Relaxed structures: Sb6SSe4Te4

The amount of Si in a sheet of Sb6SSe4Te4 was varied, by putting it in place of one Sb atom (site 3 of 4) in cells of 45 and 15 atoms. In each cell the atoms and the in-plane lattice relaxed.

A sheet of Sb6SSe4Te4, relaxed in PBEsol:
15
Lattice="7.0894 0 0 -3.5447 6.1387 0 0 0 20.1747" pbc="T T F"
Te 4.704 0 6.578
Te 1.192 2.082 6.577
Te 4.736 4.057 6.577
Sb 2.326 0 8.345
Sb -1.165 2.017 8.348
Sb 2.38 4.121 8.348
S 0.022 0 10.108
Se 3.534 2.027 10.101
Se -0.011 4.112 10.101
Sb 4.794 0 11.879
Sb 1.148 2.048 11.878
Sb 4.693 4.091 11.878
Se -1.195 2.074 13.373
Se 2.35 4.065 13.373
Te 2.395 0 13.63

A sheet of Sb6SSe4Te4, relaxed in r2SCAN+D3(BJ)-ATM:
15
Lattice="7.1319 0 0 -3.5659 6.182 0 0 0 20.1747" pbc="T T F"
Te 4.74 0 6.566
Te 1.195 2.084 6.561
Te 4.761 4.098 6.561
Sb 2.32 0 8.346
Sb 5.965 2.021 8.315
Sb 2.399 4.161 8.315
S 0.021 0 10.048
Se 3.556 2.033 10.123
Se -0.01 4.149 10.123
Sb 4.799 0 11.889
Sb 1.171 2.086 11.907
Sb 4.737 4.096 11.907
Se -1.205 2.103 13.39
Se 2.361 4.079 13.39
Te 2.417 0 13.653

Si substituting for Sb (site 3 of 4) in a sheet of Sb6SSe4Te4, 5.56% Si, spin-polarized, relaxed in PBEsol:
45
Lattice="0 12.2175 0 -10.5851 -6.1087 0 0 0 20.1747" pbc="T T F"
Te -5.873 -2.073 6.566
Te -9.432 0 6.577
Te -2.372 0 6.568
Te -5.873 2.073 6.566
Te -2.335 4.038 6.572
Te -2.335 8.179 6.572
Te -6.141 6.109 6.735
Te -9.275 -4.26 6.75
Te -9.275 4.26 6.75
Sb -8.214 -2.034 8.347
Sb -4.74 0 8.334
Sb -8.214 2.034 8.347
Sb -1.135 1.996 8.336
Sb -4.72 4.126 8.333
Sb -1.211 6.109 8.34
Sb -4.72 8.092 8.333
Sb -1.135 10.221 8.336
Si -8.338 6.109 8.536
S -10.287 6.109 9.945
Se -7.154 4.231 10.036
Se -7.154 7.987 10.036
Se -3.547 -2.023 10.096
S -7.039 0 10.105
Se -3.547 2.023 10.096
Se -0.006 4.087 10.108
S -3.518 6.109 10.113
Se -0.006 8.13 10.108
Sb -5.933 -2.079 11.789
Sb -2.28 0 11.839
Sb -5.933 2.079 11.789
Sb -9.427 -4.063 11.897
Sb -9.35 0 11.863
Sb -9.427 4.063 11.897
Sb -2.389 4.071 11.869
Sb -5.814 6.109 11.885
Sb -2.389 8.147 11.869
Se -8.232 -2.063 13.372
Se -8.232 2.063 13.372
Se -1.211 2.061 13.38
Se -4.723 4.03 13.368
Se -4.723 8.188 13.368
Se -1.211 10.157 13.38
Te -4.664 0 13.5
Te -1.146 6.109 13.638
Te -8.195 6.109 13.662

Si substituting for Sb (site 3 of 4) in a sheet of Sb6SSe4Te4, 16.7% Si, spin-polarized, relaxed in PBEsol:
15
Lattice="3.5032 -6.0703 0 3.5032 6.0703 0 0 0 20.1747" pbc="T T F"
Te 1.311 -1.837 6.736
Te 4.417 0 6.732
Te 1.311 1.837 6.736
Sb 5.859 -1.984 8.324
Sb 5.859 1.984 8.324
Si 2.247 0 8.512
Se 3.416 -1.892 10.038
S 0.263 0 9.951
Se 3.416 1.892 10.038
Sb 4.621 -4.005 11.8
Sb 4.722 0 11.837
Sb 4.621 4.005 11.8
Se 5.806 -2.067 13.356
Se 5.806 2.067 13.356
Te 2.376 0 13.556

Si substituting for Sb (site 3 of 4) in a sheet of Sb6SSe4Te4, 16.7% Si, spin-polarized, relaxed in r2SCAN+D3(BJ)-ATM (doubtful):
15
Lattice="3.5185 -6.1336 0 3.5185 6.1336 0 0 0 20.1747" pbc="T T F"
Te 1.307 -1.898 6.686
Te 4.549 0 6.665
Te 1.307 1.898 6.686
Sb 2.378 -4.139 8.274
Sb 2.378 4.139 8.274
Si 2.165 0 8.457
S 0.332 0 9.823
Se 3.436 -1.903 10.089
Se 3.436 1.903 10.089
Sb 4.653 -4.001 11.87
Sb 4.664 0 11.872
Sb 4.653 4.001 11.87
Se 5.808 -2.124 13.415
Se 5.808 2.124 13.415
Te 2.383 0 13.609
